Relaxed structures: Sc2Ti2N3

In Sc2Ti2N3, one N atom in 15 (next to 3 Sc and 3 Ti) was replaced by P or S. All runs used one cell of 35 atoms, in which the atoms and the lattice relaxed.

P substituting for N (next to 3 Sc and 3 Ti) in Sc2Ti2N3 (P-1), 1 in 15, relaxed in r2SCAN:
35
Lattice="-5.315 4.7516 0.0148 -3.9084 -4.751 -5.1466 -1.4038 -6.333 5.1583" pbc="T T T"
Sc -5.38 -3.183 -4.442
N -6.89 -1.604 -3.842
Ti -8.159 0.001 -3.501
Ti -8.171 -3.17 -3.346
Ti -6.333 -4.756 -1.779
Ti -6.261 -1.735 -1.823
Ti -6.256 1.743 -1.819
N -7.624 -6.332 -1.31
N -7.623 -3.2 -1.321
N -2.317 -1.548 -1.318
P -7.642 0 -1.284
Sc -9.164 -4.742 -0.755
Sc -3.944 -6.443 -0.674
Sc -3.862 0.013 -0.717
Sc -3.929 -3.074 -0.644
N -5.341 -7.95 0.024
N -5.342 -4.755 0.037
N -5.281 1.621 0.021
N -5.31 -1.579 0.057
Sc -6.767 -6.33 0.736
Sc -6.79 -3.159 0.744
Sc -1.468 -1.584 0.724
Sc -6.708 0.011 0.921
N -8.313 -4.729 1.316
N -2.993 -0.006 1.334
N -3.032 -6.355 1.36
N -3.01 -3.139 1.381
Ti -4.297 -7.927 1.826
Ti -4.281 -4.758 1.804
Ti -4.271 -1.564 1.835
Ti -2.456 -6.331 3.346
Ti -2.456 -3.168 3.364
N -3.73 -4.753 3.831
Sc -5.248 -3.169 4.409
N -6.729 -1.58 5.126

P substituting for N (next to 3 Sc and 3 Ti) in Sc2Ti2N3 (P-1), 1 in 15, relaxed in PBEsol:
35
Lattice="-5.2653 4.7147 0.0062 -3.8806 -4.7147 -5.1315 -1.3828 -6.2843 5.1344" pbc="T T T"
Sc -5.34 -3.161 -4.447
N -6.829 -1.592 -3.835
Ti -8.093 0 -3.498
Ti -8.097 -3.143 -3.342
Ti -6.278 -4.722 -1.784
Ti -6.203 -1.721 -1.83
Ti -6.198 1.73 -1.826
N -7.554 -6.282 -1.317
N -7.554 -3.174 -1.328
N -2.299 -1.539 -1.318
P -7.579 -0.001 -1.291
Sc -3.908 -6.394 -0.658
Sc -9.077 -4.707 -0.747
Sc -3.826 0.013 -0.702
Sc -3.892 -3.048 -0.63
N -5.292 -7.892 0.017
N -5.29 -4.717 0.027
N -5.265 -1.561 0.048
N -5.237 1.606 0.012
Sc -6.71 -6.283 0.707
Sc -6.729 -3.134 0.712
Sc -1.455 -1.571 0.702
Sc -6.646 0.012 0.892
N -2.998 -6.303 1.345
N -8.231 -4.693 1.299
N -2.962 -0.006 1.325
N -2.977 -3.117 1.367
Ti -4.252 -7.869 1.812
Ti -4.238 -4.719 1.792
Ti -4.226 -1.554 1.824
Ti -2.431 -6.281 3.326
Ti -2.43 -3.145 3.347
N -3.691 -4.717 3.806
Sc -5.188 -3.145 4.401
N -6.659 -1.57 5.09

S substituting for N (next to 3 Sc and 3 Ti) in Sc2Ti2N3 (P-1), 1 in 15, relaxed in r2SCAN:
35
Lattice="-5.3117 4.7387 0.0154 -3.9056 -4.7383 -5.134 -1.4044 -6.3168 5.1476" pbc="T T T"
Sc -5.376 -3.172 -4.423
N -6.886 -1.597 -3.827
Ti -8.167 -0.002 -3.48
Ti -8.171 -3.163 -3.332
Ti -6.332 -4.734 -1.777
Ti -6.253 -1.713 -1.828
Ti -6.243 1.722 -1.827
N -7.623 -6.317 -1.304
N -7.628 -3.184 -1.31
N -2.323 -1.551 -1.31
S -7.647 0.002 -1.264
Sc -3.938 -6.426 -0.68
Sc -9.154 -4.733 -0.747
Sc -3.927 -3.063 -0.654
Sc -3.852 0.012 -0.719
N -5.337 -7.924 0.024
N -5.328 -4.742 0.032
N -5.285 1.606 0.02
N -5.311 -1.571 0.053
Sc -6.768 -6.311 0.739
Sc -6.79 -3.153 0.746
Sc -1.467 -1.58 0.728
Sc -6.7 0.008 0.918
N -3.021 -6.327 1.345
N -8.307 -4.72 1.318
N -2.988 -0.007 1.331
N -3.007 -3.141 1.367
Ti -4.298 -7.903 1.826
Ti -4.284 -4.746 1.808
Ti -4.268 -1.559 1.833
Ti -2.453 -6.325 3.338
Ti -2.454 -3.161 3.356
N -3.727 -4.741 3.826
Sc -5.247 -3.163 4.404
N -6.721 -1.578 5.127

S substituting for N (next to 3 Sc and 3 Ti) in Sc2Ti2N3 (P-1), 1 in 15, relaxed in PBEsol:
35
Lattice="-5.263 4.7025 0.0072 -3.8774 -4.7018 -5.1195 -1.383 -6.2678 5.1242" pbc="T T T"
Sc -5.335 -3.149 -4.429
N -6.825 -1.586 -3.822
Ti -8.099 -0.002 -3.474
Ti -8.097 -3.136 -3.329
Ti -6.278 -4.701 -1.781
Ti -6.199 -1.697 -1.831
Ti -6.192 1.708 -1.83
N -7.553 -6.267 -1.312
N -7.558 -3.159 -1.318
N -2.304 -1.541 -1.311
S -7.583 0.002 -1.276
Sc -3.899 -6.374 -0.664
Sc -9.069 -4.696 -0.738
Sc -3.816 0.011 -0.704
Sc -3.888 -3.04 -0.64
N -5.287 -7.865 0.017
N -5.278 -4.704 0.022
N -5.266 -1.555 0.044
N -5.24 1.593 0.012
Sc -6.709 -6.264 0.71
Sc -6.728 -3.128 0.715
Sc -1.454 -1.566 0.705
Sc -6.643 0.01 0.882
N -2.988 -6.276 1.333
N -8.224 -4.683 1.3
N -2.958 -0.006 1.322
N -2.975 -3.118 1.355
Ti -4.251 -7.845 1.811
Ti -4.24 -4.707 1.796
Ti -4.224 -1.549 1.82
Ti -2.427 -6.272 3.319
Ti -2.427 -3.137 3.338
N -3.687 -4.704 3.802
Sc -5.188 -3.138 4.396
N -6.652 -1.566 5.092
